Hexagonal TaReS4 from first principles

This crystal was built from TaMoS4 (P-6m2; itself made from MoSe2 by substitution) by replacing Mo by Re.

How was it computed?
Structure relaxed by PBE+D3(BJ) in the program GPAW. Relaxed separately: rVV10 (VASP).

Computing times, on virtual CPUs of a shared server
Method | k-points | One run
PBE+D3(BJ) (GPAW) | 13×13×3 | 3.1 min on 2 CPUs
rVV10 (VASP) | 13×13×3 | not given
r2SCAN (Quantum ESPRESSO) | 13×13×3 | not given
One run is the wall time to compute the 6-atom cell from scratch, at fixed geometry with those k-points, plus any analysis of its bands, orbitals and charges, which differs between methods.

A machine-learned potential finds that this structure, once disturbed, distorts and gains at least 26 meV per atom. The density of states is a broadened average over interpolated bands, and can be 20% or more from the value at the Fermi level itself. The formation energy's elemental references include the S8 molecule. Bulk TaReS4 was computed with parallel spins. At its relaxed geometry under PBE+D3(BJ), the lower of two antiparallel starts ends within 15 meV per magnetic atom, so the true order is left open.

Where are the atoms?
The crystal is hexagonal (P-6m2). Its primitive cell in extended XYZ format, in Å:
6
Lattice="3.2601 0 0 -1.63 2.8233 0 0 0 11.6404" pbc="T T T"
S 0 1.882 7.4
S 1.63 0.941 1.478
S 0 1.882 4.24
S 1.63 0.941 10.162
Re 0 1.882 0
Ta 1.63 0.941 5.82

What does the calculation predict?
Property | Method and value
Formation energy (eV/atom) | PBE+D3(BJ) gives −0.815, rVV10 gives −0.771
Spin moment per atom (μB) | PBE+D3(BJ) gives 0.04, rVV10 gives 0.04
Volume per atom (Å³) | PBE+D3(BJ) gives 17.86, rVV10 gives 19.24
Density of states at E_F (states/eV per atom) | PBE+D3(BJ) gives 0.68, rVV10 gives 0.70

It has no band gap in PBE+D3(BJ), and the states at the Fermi level are mainly Re d and Ta d.